Relaxed structures: LiBa3Ta2O9

In LiBa3Ta2O9, one Ta atom in 6 was replaced by Zr, Nb or Ru. All runs used one cell of 45 atoms, in which the atoms and the lattice relaxed.

LiBa3Ta2O9 (P-3m1), relaxed in r2SCAN:
{"group": "P-3m1", "cell": {"a": 5.806, "c": 7.198}, "sites": [["Ba", "1b", 0, 0, 0.5], ["Ba", "2d", "1/3", "2/3", 0.1552], ["Li", "1a", 0, 0, 0], ["O", "3f", 0, 0.5, 0.5], ["O", "6i", 0.1742, 0.3484, 0.8187], ["Ta", "2d", "1/3", "2/3", 0.6733]]}

LiBa3Ta2O9 (P-3m1), relaxed in PBEsol:
{"group": "P-3m1", "cell": {"a": 5.763, "c": 7.15}, "sites": [["Ba", "1b", 0, 0, 0.5], ["Ba", "2d", "1/3", "2/3", 0.8453], ["Li", "1a", 0, 0, 0], ["O", "3f", 0, 0.5, 0.5], ["O", "6i", 0.1728, 0.3457, 0.1796], ["Ta", "2d", "1/3", "2/3", 0.3263]]}

LiBa3Ta2O9 (P-3m1), relaxed in HSE06:
{"group": "P-3m1", "cell": {"a": 5.801, "c": 7.2}, "sites": [["Ba", "1b", 0, 0, 0.5], ["Ba", "2d", "1/3", "2/3", 0.1545], ["Li", "1a", 0, 0, 0], ["O", "3f", 0, 0.5, 0.5], ["O", "6i", 0.1746, 0.3492, 0.8179], ["Ta", "2d", "1/3", "2/3", 0.6727]]}

Zr substituting for Ta in LiBa3Ta2O9 (P-3m1), 1 in 6, relaxed in r2SCAN:
{"group": "R3", "cell": {"a": 10.087, "c": 21.684}, "sites": [["Ba", "3a", 0, 0, 0.2831], ["Ba", "3a", 0, 0, 0.616], ["Ba", "3a", 0, 0, 0.9486], ["Ba", "9b", 0.0003, 0.6667, 0.5004], ["Ba", "9b", 0.0005, 0.3337, 0.3851], ["Li", "9b", 0.0038, 0.6673, 0.6665], ["O", "9b", 0, 0.8353, 0.0559], ["O", "9b", 0.0007, 0.8419, 0.728], ["O", "9b", 0.0008, 0.1749, 0.1664], ["O", "9b", 0.0016, 0.4951, 0.2727], ["O", "9b", 0.002, 0.1662, 0.5004], ["O", "9b", 0.1583, 0.334, 0.9392], ["O", "9b", 0.1586, 0.1579, 0.3942], ["O", "9b", 0.1591, 0.3343, 0.273], ["O", "9b", 0.1669, 0.0025, 0.834], ["Ta", "3a", 0, 0, 0.4434], ["Ta", "3a", 0, 0, 0.7771], ["Ta", "9b", 0.0005, 0.3325, 0.558], ["Zr", "3a", 0, 0, 0.1104]]}

Zr substituting for Ta in LiBa3Ta2O9 (P-3m1), 1 in 6, relaxed in PBEsol:
{"group": "R3", "cell": {"a": 10.008, "c": 21.531}, "sites": [["Ba", "3a", 0, 0, 0.2832], ["Ba", "3a", 0, 0, 0.6161], ["Ba", "3a", 0, 0, 0.949], ["Ba", "9b", 0.0001, 0.667, 0.8337], ["Ba", "9b", 0.0006, 0.3334, 0.7184], ["Li", "9b", 0, 0.6685, 0.9996], ["O", "9b", 0.0002, 0.8347, 0.0556], ["O", "9b", 0.0007, 0.8406, 0.7274], ["O", "9b", 0.0009, 0.1749, 0.1663], ["O", "9b", 0.0017, 0.4966, 0.2732], ["O", "9b", 0.002, 0.1663, 0.5004], ["O", "9b", 0.1598, 0.3342, 0.9398], ["O", "9b", 0.16, 0.1592, 0.3935], ["O", "9b", 0.1605, 0.3344, 0.2736], ["O", "9b", 0.167, 0.0026, 0.834], ["Ta", "3a", 0, 0, 0.4432], ["Ta", "3a", 0, 0, 0.777], ["Ta", "9b", 0.0006, 0.3325, 0.5582], ["Zr", "3a", 0, 0, 0.1102]]}

Nb substituting for Ta in LiBa3Ta2O9 (P-3m1), 1 in 6, relaxed in r2SCAN:
{"group": "R3", "cell": {"a": 10.061, "c": 21.586}, "sites": [["Ba", "3a", 0, 0, 0.281], ["Ba", "3a", 0, 0, 0.6148], ["Ba", "3a", 0, 0, 0.9476], ["Ba", "9b", 0, 0.6674, 0.1666], ["Ba", "9b", 0, 0.3334, 0.0518], ["Li", "9b", 0.001, 0.6675, 0.333], ["Nb", "3a", 0, 0, 0.1073], ["O", "9b", 0, 0.1681, 0.1669], ["O", "9b", 0.0001, 0.8408, 0.7272], ["O", "9b", 0.0004, 0.1667, 0.5001], ["O", "9b", 0.0004, 0.4924, 0.6065], ["O", "9b", 0.1592, 0.1592, 0.3938], ["O", "9b", 0.1592, 0.3337, 0.2732], ["O", "9b", 0.1594, 0.1593, 0.0605], ["O", "9b", 0.1594, 0.3334, 0.6063], ["O", "9b", 0.1666, 0.0004, 0.8335], ["Ta", "3a", 0, 0, 0.4421], ["Ta", "3a", 0, 0, 0.7755], ["Ta", "9b", 0.0001, 0.3331, 0.2244]]}

Nb substituting for Ta in LiBa3Ta2O9 (P-3m1), 1 in 6, relaxed in PBEsol:
{"group": "R3", "cell": {"a": 9.983, "c": 21.438}, "sites": [["Ba", "3a", 0, 0, 0.2812], ["Ba", "3a", 0, 0, 0.6145], ["Ba", "3a", 0, 0, 0.9483], ["Ba", "9b", 0, 0.3334, 0.0516], ["Ba", "9b", 0, 0.6674, 0.4999], ["Li", "9b", 0.001, 0.6675, 0.6665], ["Nb", "3a", 0, 0, 0.4408], ["O", "9b", 0, 0.8394, 0.0599], ["O", "9b", 0.0004, 0.1666, 0.8334], ["O", "9b", 0.0004, 0.4938, 0.9404], ["O", "9b", 0.1605, 0.3337, 0.607], ["O", "9b", 0.1606, 0.1605, 0.3934], ["O", "9b", 0.1606, 0.1606, 0.7266], ["O", "9b", 0.1607, 0.3334, 0.9402], ["O", "9b", 0.1658, 0.4991, 0.1669], ["O", "9b", 0.1665, 0.0003, 0.1668], ["Ta", "3a", 0, 0, 0.1087], ["Ta", "3a", 0, 0, 0.7753], ["Ta", "9b", 0, 0.3331, 0.5578]]}

Nb substituting for Ta in LiBa3Ta2O9 (P-3m1), 1 in 6, relaxed in HSE06:
{"group": "R3", "cell": {"a": 10.05, "c": 21.589}, "sites": [["Ba", "3a", 0, 0, 0.2811], ["Ba", "3a", 0, 0, 0.615], ["Ba", "3a", 0, 0, 0.9478], ["Ba", "9b", 0, 0.3333, 0.3849], ["Ba", "9b", 0.0001, 0.6675, 0.1664], ["Li", "9b", 0.0014, 0.6677, 0.3327], ["Nb", "3a", 0, 0, 0.1074], ["O", "9b", 0, 0.1679, 0.167], ["O", "9b", 0.0002, 0.8412, 0.7275], ["O", "9b", 0.0004, 0.1667, 0.5002], ["O", "9b", 0.0005, 0.4921, 0.6063], ["O", "9b", 0.1585, 0.1584, 0.0611], ["O", "9b", 0.1588, 0.3337, 0.273], ["O", "9b", 0.1589, 0.1588, 0.3941], ["O", "9b", 0.1589, 0.3334, 0.6061], ["O", "9b", 0.1666, 0.0004, 0.8336], ["Ta", "3a", 0, 0, 0.4422], ["Ta", "3a", 0, 0, 0.7756], ["Ta", "9b", 0, 0.3329, 0.2241]]}

Ru substituting for Ta in LiBa3Ta2O9 (P-3m1), 1 in 6, relaxed in r2SCAN:
{"group": "R3", "cell": {"a": 10.029, "c": 21.514}, "sites": [["Ba", "3a", 0, 0, 0.2803], ["Ba", "3a", 0, 0, 0.6154], ["Ba", "3a", 0, 0, 0.9477], ["Ba", "9b", 0.0004, 0.6654, 0.5004], ["Ba", "9b", 0.0007, 0.3414, 0.3864], ["Li", "9b", 0.0035, 0.6563, 0.3279], ["O", "9b", 0.0001, 0.1693, 0.8334], ["O", "9b", 0.0004, 0.8396, 0.0599], ["O", "9b", 0.0015, 0.8511, 0.3977], ["O", "9b", 0.0018, 0.1692, 0.1665], ["O", "9b", 0.0029, 0.4941, 0.2717], ["O", "9b", 0.1562, 0.0011, 0.4976], ["O", "9b", 0.1614, 0.3339, 0.2721], ["O", "9b", 0.1617, 0.336, 0.9422], ["O", "9b", 0.1617, 0.1589, 0.727], ["Ru", "3a", 0, 0, 0.4454], ["Ta", "3a", 0, 0, 0.107], ["Ta", "3a", 0, 0, 0.7745], ["Ta", "9b", 0.0074, 0.335, 0.8937]]}

Ru substituting for Ta in LiBa3Ta2O9 (P-3m1), 1 in 6, relaxed in PBEsol:
{"group": "R3", "cell": {"a": 9.952, "c": 21.355}, "sites": [["Ba", "3a", 0, 0, 0.2805], ["Ba", "3a", 0, 0, 0.6155], ["Ba", "3a", 0, 0, 0.9477], ["Ba", "9b", 0.0005, 0.6653, 0.5007], ["Ba", "9b", 0.0007, 0.3417, 0.3862], ["Li", "9b", 0.003, 0.6576, 0.3288], ["O", "9b", 0.0001, 0.1691, 0.8332], ["O", "9b", 0.0003, 0.8381, 0.0591], ["O", "9b", 0.0018, 0.8498, 0.3972], ["O", "9b", 0.0023, 0.1692, 0.1662], ["O", "9b", 0.0032, 0.4957, 0.2721], ["O", "9b", 0.1574, 0.0013, 0.498], ["O", "9b", 0.1627, 0.3363, 0.9425], ["O", "9b", 0.1628, 0.3336, 0.2726], ["O", "9b", 0.1633, 0.1601, 0.7264], ["Ru", "3a", 0, 0, 0.4452], ["Ta", "3a", 0, 0, 0.1067], ["Ta", "3a", 0, 0, 0.7744], ["Ta", "9b", 0.0064, 0.3352, 0.8936]]}

Ru substituting for Ta in LiBa3Ta2O9 (P-3m1), 1 in 6, relaxed in HSE06:
{"group": "R3", "cell": {"a": 10.027, "c": 21.523}, "sites": [["Ba", "3a", 0, 0, 0.2786], ["Ba", "3a", 0, 0, 0.6155], ["Ba", "3a", 0, 0, 0.948], ["Ba", "9b", 0.0006, 0.6653, 0.5006], ["Ba", "9b", 0.0008, 0.3456, 0.3864], ["Li", "9b", 0.0048, 0.6558, 0.3263], ["O", "9b", 0.0003, 0.1699, 0.8336], ["O", "9b", 0.0007, 0.8402, 0.0604], ["O", "9b", 0.0017, 0.1694, 0.1667], ["O", "9b", 0.0025, 0.8538, 0.3991], ["O", "9b", 0.003, 0.4937, 0.2715], ["O", "9b", 0.1532, 0.0012, 0.4972], ["O", "9b", 0.1613, 0.3341, 0.2716], ["O", "9b", 0.1614, 0.1582, 0.7275], ["O", "9b", 0.1616, 0.3367, 0.9423], ["Ru", "3a", 0, 0, 0.4452], ["Ta", "3a", 0, 0, 0.1071], ["Ta", "3a", 0, 0, 0.7748], ["Ta", "9b", 0.008, 0.3351, 0.8939]]}
